Relaxed structures: TaMo3S7Te

In TaMo3S7Te, one S atom in 28 (site 1 of 7) was replaced by P, As or Sb. All runs used one cell of 48 atoms, in which the atoms and the lattice relaxed.

TaMo3S7Te (P3m1), relaxed in rVV10:
{"group": "P3m1", "cell": {"a": 3.3, "c": 25.091}, "sites": [["Mo", "1a", 0, 0, 0.3721], ["Mo", "1c", "2/3", "1/3", 0.1278], ["Mo", "1c", "2/3", "1/3", 0.612], ["S", "1a", 0, 0, 0.066], ["S", "1a", 0, 0, 0.1895], ["S", "1a", 0, 0, 0.5522], ["S", "1c", "2/3", "1/3", 0.3103], ["S", "1c", "2/3", "1/3", 0.4338], ["S", "1c", "2/3", "1/3", 0.8182], ["S", "1c", "2/3", "1/3", 0.9453], ["Ta", "1a", 0, 0, 0.8819], ["Te", "1a", 0, 0, 0.6909]]}

TaMo3S7Te (P3m1), relaxed in r2SCAN+D3(BJ)-ATM:
{"group": "P3m1", "cell": {"a": 3.257, "c": 25.135}, "sites": [["Mo", "1a", 0, 0, 0.3728], ["Mo", "1b", "1/3", "2/3", 0.1275], ["Mo", "1b", "1/3", "2/3", 0.6126], ["S", "1a", 0, 0, 0.0667], ["S", "1a", 0, 0, 0.1882], ["S", "1a", 0, 0, 0.5537], ["S", "1b", "1/3", "2/3", 0.312], ["S", "1b", "1/3", "2/3", 0.4334], ["S", "1b", "1/3", "2/3", 0.8185], ["S", "1b", "1/3", "2/3", 0.9436], ["Ta", "1a", 0, 0, 0.8812], ["Te", "1a", 0, 0, 0.6898]]}

TaMo3S7Te (P3m1), relaxed in HSE06+D3(BJ):
{"group": "P3m1", "cell": {"a": 3.193, "c": 24.007}, "sites": [["Mo", "1a", 0, 0, 0.6271], ["Mo", "1c", "2/3", "1/3", 0.3872], ["Mo", "1c", "2/3", "1/3", 0.8725], ["S", "1a", 0, 0, 0.4487], ["S", "1a", 0, 0, 0.8091], ["S", "1a", 0, 0, 0.936], ["S", "1c", "2/3", "1/3", 0.0537], ["S", "1c", "2/3", "1/3", 0.1852], ["S", "1c", "2/3", "1/3", 0.5638], ["S", "1c", "2/3", "1/3", 0.6906], ["Ta", "1a", 0, 0, 0.1193], ["Te", "1a", 0, 0, 0.3066]]}

P substituting for S (site 1 of 7) in TaMo3S7Te (P3m1), 1 in 28, relaxed in r2SCAN+D3(BJ):
{"group": "P3m1", "cell": {"a": 6.509, "c": 24.865}, "sites": [["Mo", "1a", 0, 0, 0.3871], ["Mo", "1a", 0, 0, 0.8724], ["Mo", "1c", "2/3", "1/3", 0.6271], ["Mo", "3d", 0, 0.5, 0.3873], ["Mo", "3d", 0.1667, 0.3333, 0.6271], ["Mo", "3d", 0.5, 0, 0.8723], ["P", "1a", 0, 0, 0.1854], ["S", "1a", 0, 0, 0.0544], ["S", "1a", 0, 0, 0.5658], ["S", "1a", 0, 0, 0.6885], ["S", "1c", "2/3", "1/3", 0.4467], ["S", "1c", "2/3", "1/3", 0.811], ["S", "1c", "2/3", "1/3", 0.9338], ["S", "3d", 0, 0.5, 0.6885], ["S", "3d", 0, 0.5, 0.5658], ["S", "3d", 0.0006, 0.5003, 0.1821], ["S", "3d", 0.0007, 0.5004, 0.0565], ["S", "3d", 0.1666, 0.3331, 0.4467], ["S", "3d", 0.1666, 0.3332, 0.811], ["S", "3d", 0.1668, 0.3336, 0.9338], ["Ta", "1c", "2/3", "1/3", 0.119], ["Ta", "3d", 0.1619, 0.3237, 0.1197], ["Te", "1c", "2/3", "1/3", 0.3092], ["Te", "3d", 0.1667, 0.3334, 0.309]]}

P substituting for S (site 1 of 7) in TaMo3S7Te (P3m1), 1 in 28, relaxed in rVV10:
{"group": "P3m1", "cell": {"a": 6.605, "c": 25.066}, "sites": [["Mo", "1a", 0, 0, 0.3876], ["Mo", "1a", 0, 0, 0.8722], ["Mo", "1c", "2/3", "1/3", 0.6277], ["Mo", "3d", 0, 0.5, 0.3878], ["Mo", "3d", 0.1667, 0.3333, 0.6277], ["Mo", "3d", 0.5, 0, 0.8722], ["P", "1a", 0, 0, 0.1846], ["S", "1a", 0, 0, 0.0533], ["S", "1a", 0, 0, 0.5661], ["S", "1a", 0, 0, 0.6896], ["S", "1c", "2/3", "1/3", 0.4476], ["S", "1c", "2/3", "1/3", 0.8104], ["S", "1c", "2/3", "1/3", 0.934], ["S", "3d", 0, 0.5, 0.6896], ["S", "3d", 0, 0.5, 0.5661], ["S", "3d", 0.0004, 0.5002, 0.0552], ["S", "3d", 0.0004, 0.5002, 0.1818], ["S", "3d", 0.1666, 0.3331, 0.4476], ["S", "3d", 0.1666, 0.3332, 0.8105], ["S", "3d", 0.1668, 0.3336, 0.934], ["Ta", "1c", "2/3", "1/3", 0.1182], ["Ta", "3d", 0.1626, 0.3251, 0.1188], ["Te", "1c", "2/3", "1/3", 0.3089], ["Te", "3d", 0.1667, 0.3334, 0.3087]]}

P substituting for S (site 1 of 7) in TaMo3S7Te (P3m1), 1 in 28, relaxed in HSE06+D3(BJ):
{"group": "P3m1", "cell": {"a": 6.389, "c": 23.958}, "sites": [["Mo", "1a", 0, 0, 0.3864], ["Mo", "1a", 0, 0, 0.8727], ["Mo", "1c", "2/3", "1/3", 0.6267], ["Mo", "3d", 0.1667, 0.3333, 0.6267], ["Mo", "3d", 0.5, 0, 0.8725], ["Mo", "3d", 0.5, 0, 0.3866], ["P", "1a", 0, 0, 0.1893], ["S", "1a", 0, 0, 0.0528], ["S", "1a", 0, 0, 0.5633], ["S", "1a", 0, 0, 0.6903], ["S", "1c", "2/3", "1/3", 0.4483], ["S", "1c", "2/3", "1/3", 0.809], ["S", "1c", "2/3", "1/3", 0.9362], ["S", "3d", 0, 0.5, 0.6903], ["S", "3d", 0, 0.5, 0.5633], ["S", "3d", 0.0009, 0.5004, 0.0546], ["S", "3d", 0.0009, 0.5005, 0.1858], ["S", "3d", 0.1665, 0.3331, 0.4482], ["S", "3d", 0.1666, 0.3332, 0.809], ["S", "3d", 0.1669, 0.3337, 0.9361], ["Ta", "1c", "2/3", "1/3", 0.12], ["Ta", "3d", 0.1625, 0.3251, 0.1206], ["Te", "1c", "2/3", "1/3", 0.306], ["Te", "3d", 0.1666, 0.3332, 0.3058]]}

As substituting for S (site 1 of 7) in TaMo3S7Te (P3m1), 1 in 28, relaxed in r2SCAN+D3(BJ):
{"group": "P3m1", "cell": {"a": 6.509, "c": 24.956}, "sites": [["As", "1a", 0, 0, 0.1906], ["Mo", "1a", 0, 0, 0.3879], ["Mo", "1a", 0, 0, 0.8719], ["Mo", "1c", "2/3", "1/3", 0.6274], ["Mo", "3d", 0.1667, 0.3333, 0.6274], ["Mo", "3d", 0.5, 0, 0.8719], ["Mo", "3d", 0.5001, 0.0002, 0.3884], ["S", "1a", 0, 0, 0.0537], ["S", "1a", 0, 0, 0.5664], ["S", "1a", 0, 0, 0.6886], ["S", "1c", "2/3", "1/3", 0.4477], ["S", "1c", "2/3", "1/3", 0.8107], ["S", "1c", "2/3", "1/3", 0.9331], ["S", "3d", 0, 0.5, 0.5664], ["S", "3d", 0.0011, 0.5006, 0.1804], ["S", "3d", 0.0019, 0.5009, 0.0553], ["S", "3d", 0.1664, 0.3328, 0.4475], ["S", "3d", 0.1667, 0.3333, 0.8107], ["S", "3d", 0.1667, 0.3334, 0.9331], ["S", "3d", 0.5, 0, 0.6886], ["Ta", "1c", "2/3", "1/3", 0.118], ["Ta", "3d", 0.1624, 0.3247, 0.1177], ["Te", "1c", "2/3", "1/3", 0.3104], ["Te", "3d", 0.1672, 0.3344, 0.3105]]}

As substituting for S (site 1 of 7) in TaMo3S7Te (P3m1), 1 in 28, relaxed in rVV10:
{"group": "P3m1", "cell": {"a": 6.603, "c": 25.167}, "sites": [["As", "1a", 0, 0, 0.1908], ["Mo", "1a", 0, 0, 0.3886], ["Mo", "1a", 0, 0, 0.8716], ["Mo", "1c", "2/3", "1/3", 0.6281], ["Mo", "3d", 0.1667, 0.3333, 0.6281], ["Mo", "3d", 0.5, 0, 0.8716], ["Mo", "3d", 0.5002, 0.0003, 0.3891], ["S", "1a", 0, 0, 0.0523], ["S", "1a", 0, 0, 0.5667], ["S", "1a", 0, 0, 0.6897], ["S", "1c", "2/3", "1/3", 0.4487], ["S", "1c", "2/3", "1/3", 0.8101], ["S", "1c", "2/3", "1/3", 0.9332], ["S", "3d", 0, 0.5, 0.5667], ["S", "3d", 0.0011, 0.5005, 0.1798], ["S", "3d", 0.0018, 0.5009, 0.0539], ["S", "3d", 0.1664, 0.3328, 0.4485], ["S", "3d", 0.1667, 0.3333, 0.8101], ["S", "3d", 0.1667, 0.3333, 0.9332], ["S", "3d", 0.5, 0, 0.6897], ["Ta", "1c", "2/3", "1/3", 0.1172], ["Ta", "3d", 0.1628, 0.3256, 0.1165], ["Te", "1c", "2/3", "1/3", 0.3102], ["Te", "3d", 0.1673, 0.3345, 0.3103]]}

As substituting for S (site 1 of 7) in TaMo3S7Te (P3m1), 1 in 28, relaxed in HSE06+D3(BJ):
{"group": "P3m1", "cell": {"a": 6.385, "c": 24.046}, "sites": [["As", "1a", 0, 0, 0.1949], ["Mo", "1a", 0, 0, 0.3869], ["Mo", "1a", 0, 0, 0.8722], ["Mo", "1c", "2/3", "1/3", 0.6271], ["Mo", "3d", 0.1667, 0.3333, 0.6271], ["Mo", "3d", 0.5, 0, 0.8722], ["Mo", "3d", 0.5004, 0.0007, 0.3876], ["S", "1a", 0, 0, 0.052], ["S", "1a", 0, 0, 0.5639], ["S", "1a", 0, 0, 0.6905], ["S", "1c", "2/3", "1/3", 0.4491], ["S", "1c", "2/3", "1/3", 0.8088], ["S", "1c", "2/3", "1/3", 0.9356], ["S", "3d", 0, 0.5, 0.5638], ["S", "3d", 0.0015, 0.5008, 0.1843], ["S", "3d", 0.0022, 0.5011, 0.0535], ["S", "3d", 0.1663, 0.3326, 0.4488], ["S", "3d", 0.1667, 0.3333, 0.8089], ["S", "3d", 0.1667, 0.3334, 0.9356], ["S", "3d", 0.5, 0, 0.6905], ["Ta", "1c", "2/3", "1/3", 0.1194], ["Ta", "3d", 0.163, 0.326, 0.1184], ["Te", "1c", "2/3", "1/3", 0.3066], ["Te", "3d", 0.1674, 0.3349, 0.3069]]}

Sb substituting for S (site 1 of 7) in TaMo3S7Te (P3m1), 1 in 28, relaxed in r2SCAN+D3(BJ):
{"group": "P3m1", "cell": {"a": 6.486, "c": 25.363}, "sites": [["Mo", "1a", 0, 0, 0.3915], ["Mo", "1a", 0, 0, 0.8704], ["Mo", "1c", "2/3", "1/3", 0.6294], ["Mo", "3d", 0, 0.5, 0.8704], ["Mo", "3d", 0.1667, 0.3333, 0.6294], ["Mo", "3d", 0.5006, 0.0012, 0.3924], ["S", "1a", 0, 0, 0.0483], ["S", "1a", 0, 0, 0.5691], ["S", "1a", 0, 0, 0.6897], ["S", "1c", "2/3", "1/3", 0.4513], ["S", "1c", "2/3", "1/3", 0.8101], ["S", "1c", "2/3", "1/3", 0.9307], ["S", "3d", 0, 0.5, 0.5691], ["S", "3d", 0.0038, 0.5019, 0.0506], ["S", "3d", 0.1662, 0.3323, 0.4509], ["S", "3d", 0.1666, 0.3333, 0.9307], ["S", "3d", 0.1667, 0.3334, 0.8101], ["S", "3d", 0.5, 0, 0.6897], ["S", "3d", 0.5004, 0.0008, 0.1749], ["Sb", "1a", 0, 0, 0.1977], ["Ta", "1c", "2/3", "1/3", 0.113], ["Ta", "3d", 0.1626, 0.3251, 0.1106], ["Te", "1c", "2/3", "1/3", 0.315], ["Te", "3d", 0.1681, 0.3362, 0.3157]]}

Sb substituting for S (site 1 of 7) in TaMo3S7Te (P3m1), 1 in 28, relaxed in rVV10:
{"group": "P3m1", "cell": {"a": 6.583, "c": 25.578}, "sites": [["Mo", "1a", 0, 0, 0.3923], ["Mo", "1a", 0, 0, 0.87], ["Mo", "1c", "2/3", "1/3", 0.6299], ["Mo", "3d", 0, 0.5, 0.87], ["Mo", "3d", 0.1667, 0.3333, 0.6299], ["Mo", "3d", 0.5006, 0.0013, 0.3932], ["S", "1a", 0, 0, 0.0471], ["S", "1a", 0, 0, 0.5693], ["S", "1a", 0, 0, 0.6906], ["S", "1c", "2/3", "1/3", 0.4524], ["S", "1c", "2/3", "1/3", 0.8093], ["S", "1c", "2/3", "1/3", 0.9307], ["S", "3d", 0, 0.5, 0.5693], ["S", "3d", 0.0034, 0.5017, 0.0494], ["S", "3d", 0.1662, 0.3324, 0.452], ["S", "3d", 0.1666, 0.3333, 0.9307], ["S", "3d", 0.1667, 0.3334, 0.8093], ["S", "3d", 0.5, 0, 0.6906], ["S", "3d", 0.5004, 0.0008, 0.1745], ["Sb", "1a", 0, 0, 0.1978], ["Ta", "1c", "2/3", "1/3", 0.1123], ["Ta", "3d", 0.1628, 0.3255, 0.1098], ["Te", "1c", "2/3", "1/3", 0.3149], ["Te", "3d", 0.1681, 0.3363, 0.3158]]}

Sb substituting for S (site 1 of 7) in TaMo3S7Te (P3m1), 1 in 28, relaxed in r2SCAN+D3(BJ)-ATM:
{"group": "P3m1", "cell": {"a": 6.496, "c": 25.628}, "sites": [["Mo", "1a", 0, 0, 0.3914], ["Mo", "1a", 0, 0, 0.8706], ["Mo", "1c", "2/3", "1/3", 0.6294], ["Mo", "3d", 0, 0.5, 0.8706], ["Mo", "3d", 0.1667, 0.3333, 0.6294], ["Mo", "3d", 0.5005, 0.001, 0.3923], ["S", "1a", 0, 0, 0.0488], ["S", "1a", 0, 0, 0.5698], ["S", "1a", 0, 0, 0.6891], ["S", "1c", "2/3", "1/3", 0.4506], ["S", "1c", "2/3", "1/3", 0.8109], ["S", "1c", "2/3", "1/3", 0.9303], ["S", "3d", 0, 0.5, 0.5698], ["S", "3d", 0.0039, 0.502, 0.0511], ["S", "3d", 0.1662, 0.3324, 0.4502], ["S", "3d", 0.1666, 0.3333, 0.9303], ["S", "3d", 0.1667, 0.3334, 0.8109], ["S", "3d", 0.5, 0, 0.6891], ["S", "3d", 0.5005, 0.001, 0.1741], ["Sb", "1a", 0, 0, 0.197], ["Ta", "1c", "2/3", "1/3", 0.1128], ["Ta", "3d", 0.1625, 0.325, 0.1105], ["Te", "1c", "2/3", "1/3", 0.3158], ["Te", "3d", 0.1679, 0.3359, 0.3164]]}

Sb substituting for S (site 1 of 7) in TaMo3S7Te (P3m1), 1 in 28, relaxed in HSE06+D3(BJ):
{"group": "P3m1", "cell": {"a": 6.356, "c": 24.439}, "sites": [["Mo", "1a", 0, 0, 0.3893], ["Mo", "1a", 0, 0, 0.8711], ["Mo", "1c", "2/3", "1/3", 0.6293], ["Mo", "3d", 0, 0.5, 0.8711], ["Mo", "3d", 0.1666, 0.3333, 0.6293], ["Mo", "3d", 0.5014, 0.0028, 0.3906], ["S", "1a", 0, 0, 0.0465], ["S", "1a", 0, 0, 0.5668], ["S", "1a", 0, 0, 0.6919], ["S", "1c", "2/3", "1/3", 0.4522], ["S", "1c", "2/3", "1/3", 0.8085], ["S", "1c", "2/3", "1/3", 0.9335], ["S", "3d", 0.0001, 0.5, 0.5668], ["S", "3d", 0.0028, 0.5014, 0.0489], ["S", "3d", 0.1659, 0.3319, 0.4513], ["S", "3d", 0.1667, 0.3333, 0.8085], ["S", "3d", 0.1667, 0.3334, 0.9336], ["S", "3d", 0.5, 0, 0.6919], ["S", "3d", 0.5001, 0.0001, 0.1798], ["Sb", "1a", 0, 0, 0.2024], ["Ta", "1c", "2/3", "1/3", 0.1147], ["Ta", "3d", 0.1632, 0.3264, 0.1116], ["Te", "1c", "2/3", "1/3", 0.3098], ["Te", "3d", 0.1689, 0.3377, 0.3114]]}
